Hexagonal Er3Co5Ni6B4 from first principles

The starting structure is that of Lu3Co11B4 (P6/mmm), with Lu replaced by Er, and the Co on one of its sites replaced by Ni.

VASP relaxed the atoms and the lattice in PBE, with PBE PAW potentials (B, Co, Ni_pv, Er_3), a 520 eV cutoff, Gaussian smearing of 0.1 eV and 6×6×3 k-points along the computed cell's own vectors. The spins are collinear and spin–orbit coupling is left out, so no moment has an orbital part. An atom's moment is the part within a sphere round it, so the atoms' moments needn't add up to the cell's. In a test, such moments on V to Ni lay typically 0.2 to 0.4 μB from measured ordered moments. In a test, a search of spin orders like the one below ended with antiparallel spins for three in four known antiferromagnets, and with parallel ones for seven in eight ferromagnets.

Computing times, on virtual CPUs of a shared Intel Xeon server
Method | k-points | Work | Runs | Total CPU time
PBE (VASP) | 6×6×3 | 1 cell of 18 atoms, relaxed | 3 | 53 min
A total includes any relaxation, mostly from another method's geometry, and further runs for band edges, spin states, other properties or references, whose cells and meshes can differ.

The 4f electrons of Er are frozen in the core, as in Er³⁺, so no computed moment includes theirs. By Hund's rules the free ion has 9 μB, from spin and orbit together, and a crystal's field can lower that. The PBE formation energy is against the pure elements, each relaxed by the same method, and has no fitted corrections. In a test on known compounds, such values lay typically 0.05 eV per atom from measured enthalpies, and over 0.18 in one case of ten. It doesn't show whether the crystal is stable against other compounds.

The crystal is hexagonal (P6/mmm). Its 18-atom cell in JSON:
{"lattice_angstrom": [[4.9533, 0.0, 0.0], [-2.4766, 4.2896, 0.0], [0.0, 0.0, 9.9704]], "species": ["B", "B", "B", "B", "Co", "Co", "Co", "Co", "Co", "Ni", "Ni", "Ni", "Ni", "Ni", "Ni", "Er", "Er", "Er"], "fractional": [[0.6667, 0.3333, 0.6477], [0.3333, 0.6667, 0.6477], [0.3333, 0.6667, 0.3523], [0.6667, 0.3333, 0.3523], [0.6667, 0.3333, 0.0], [0.3333, 0.6667, 0.0], [0.5, 0.5, 0.5], [0.5, 0.0, 0.5], [0.0, 0.5, 0.5], [0.5, 0.5, 0.7965], [0.5, 0.0, 0.7965], [0.0, 0.5, 0.7965], [0.5, 0.5, 0.2035], [0.5, 0.0, 0.2035], [0.0, 0.5, 0.2035], [0.0, 0.0, 0.0], [0.0, 0.0, 0.6557], [0.0, 0.0, 0.3443]]}

Spin moments in μB, without the 4f electrons of Er, in the same order of atoms:
PBE: 0.00 0.00 0.00 0.00 1.45 1.45 −0.01 −0.01 −0.01 0.10 0.10 0.10 0.10 0.10 0.10 −0.13 −0.04 −0.04

Property | Method and value
Net spin moment of the 18-atom cell, without the 4f electrons of Er | PBE gives 3.15 μB
Formation energy | PBE gives −0.457 eV/atom
Volume | PBE gives 11.77 Å³ per atom

In PBE the state given has parallel spins, and no gap or one of under 0.1 eV. Its spins started with sizes of 2.5 μB on Co and 1.5 μB on Ni. The crystal was first relaxed from a start with parallel spins, and one other pattern of signs was then tried at that geometry. The first state is the one given. The other had antiparallel spins that cancel, and lay 61 meV per atom of Co above it. An order that wasn't tried may lie lower. The relaxation kept the symmetry of the atoms and their starting spins. Any distortions of under 0.02 Å were then averaged out.